Relaxed structures from a DFT study of Mg on W's site in WO3 (P21/c)

They can include metastable forms and reference structures, such as a clean host or a free molecule. Learned potentials proposed many of the starting structures, and made any amorphous part.

A periodic cell (MgO48W15, charge -1, atomic moments summing to 0.8 μB), relaxed in r2SCAN:
64
Lattice="0 -10.3897 0 10.5708 0 0.0118 5.0934 -5.1948 7.7434" pbc="T T T"
O 3.96 -6.872 0.019
O 4.032 -1.633 0.02
O 9.264 -1.644 0.016
O 9.304 -6.755 0.079
O 10.3 -9.441 0.522
O 4.986 -4.955 1.528
O 10.391 -10.222 1.577
O 7.687 -5.293 1.64
W 1.32 -3.953 1.65
W 6.458 -3.922 1.587
O 2.55 -10.604 1.669
O 7.814 -10.535 1.663
O 5.145 -10.184 1.722
W 6.613 -9.125 1.654
O 2.418 -5.399 1.662
O 10.321 -4.907 1.733
Mg 11.928 -9.074 2.099
O 5.544 -7.531 2.13
O 5.513 -2.383 2.145
O 10.789 -2.331 2.143
W 9.192 -11.825 2.208
W 3.852 -11.674 2.201
O 2.901 -7.953 2.233
O 8.086 -7.936 2.183
W 3.971 -6.579 2.197
W 9.244 -6.498 2.248
O 2.83 -2.832 2.188
O 8.078 -2.807 2.229
O 10.719 -7.461 2.327
O 6.462 -4.286 3.741
O 6.571 -9.398 3.816
O 11.824 -4.204 3.829
O 9.208 -11.338 3.908
O 3.975 -6.101 3.907
O 3.901 -11.382 3.954
O 11.784 -9.61 3.969
O 9.056 -6.047 3.966
W 6.484 -3.876 5.422
O 10.251 -13.169 5.531
O 7.623 -12.864 5.537
W 6.481 -9.01 5.528
O 4.929 -8.028 5.528
O 10.214 -7.954 5.503
O 12.931 -7.602 5.464
W 11.775 -3.803 5.538
O 12.948 -12.809 5.569
W 11.746 -8.971 5.588
O 7.606 -7.583 5.572
O 5.001 -13.258 5.717
O 5.391 -10.596 6.03
O 7.957 -10.239 6.029
W 14.446 -6.425 6.05
O 5.413 -5.432 6.033
O 10.627 -5.354 6.046
O 13.254 -5.046 6.023
W 9.162 -11.612 6.074
W 14.433 -11.586 6.104
O 13.272 -10.204 6.123
W 9.129 -6.389 6.068
O 10.623 -10.563 6.158
O 7.904 -4.981 6.195
O 11.717 -8.64 7.63
O 11.735 -13.959 7.67
O 6.436 -8.773 7.669

A periodic cell (MgO48W15, net moment 2 μB), relaxed in DD-RSH-CAM:
64
Lattice="0 -10.3897 0 10.5708 0 0.0118 5.0934 -5.1948 7.7434" pbc="T T T"
O 3.771 -6.827 0.03
O 4.001 -1.493 0.043
O 0.94 -8.957 0.144
O 9.353 -6.724 0.076
O 10.564 -9.487 0.606
O 5.051 -5.096 1.478
W 6.431 -4.002 1.602
W 6.625 -9.097 1.695
O 7.733 -5.258 1.726
W 1.307 -3.916 1.683
O 2.65 -10.494 1.822
O 5.349 -10.352 1.821
O 8.133 -10.382 1.823
O 2.466 -5.283 1.837
O 10.371 -4.944 1.827
O 10.709 -2.22 1.943
O 5.428 -7.68 1.978
O 7.992 -7.832 2.13
O 2.723 -2.716 2.135
O 5.401 -2.533 2.068
W 3.874 -11.674 2.226
O 2.805 -7.857 2.244
W 3.929 -6.575 2.184
W 9.079 -11.888 2.264
O 10.615 -7.586 2.323
W 9.254 -6.502 2.272
O 7.967 -2.799 2.278
Mg 11.994 -9.053 2.387
O 6.374 -4.288 3.721
O 6.532 -9.273 3.843
O 11.707 -3.992 3.843
O 4.061 -6.222 3.874
O 3.929 -11.496 3.953
O 9.255 -11.546 3.958
O 9.072 -6.157 3.97
O 11.545 -9.672 4.082
W 6.446 -3.9 5.379
O 7.657 -13.002 5.524
O 12.978 -7.773 5.465
W 6.488 -9.026 5.55
W 11.77 -3.811 5.557
O 5.04 -13.195 5.683
O 13.01 -12.931 5.675
W 11.71 -9.02 5.674
O 4.995 -7.967 5.664
O 10.281 -7.897 5.663
O 7.687 -7.711 5.672
O 10.314 -13.124 5.761
O 13.103 -5.198 5.846
O 7.824 -10.375 5.914
O 5.272 -10.526 5.984
W 14.396 -6.468 6.039
O 5.227 -5.346 6.009
O 10.5 -5.279 5.997
W 9.108 -11.649 6.107
W 14.431 -11.61 6.117
O 13.153 -10.356 6.075
W 9.111 -6.391 6.094
O 7.76 -5.123 6.064
O 10.46 -10.52 6.25
O 11.82 -14.16 7.723
O 6.451 -8.907 7.712
O 11.78 -8.75 7.667
O 14.239 -6.729 7.74
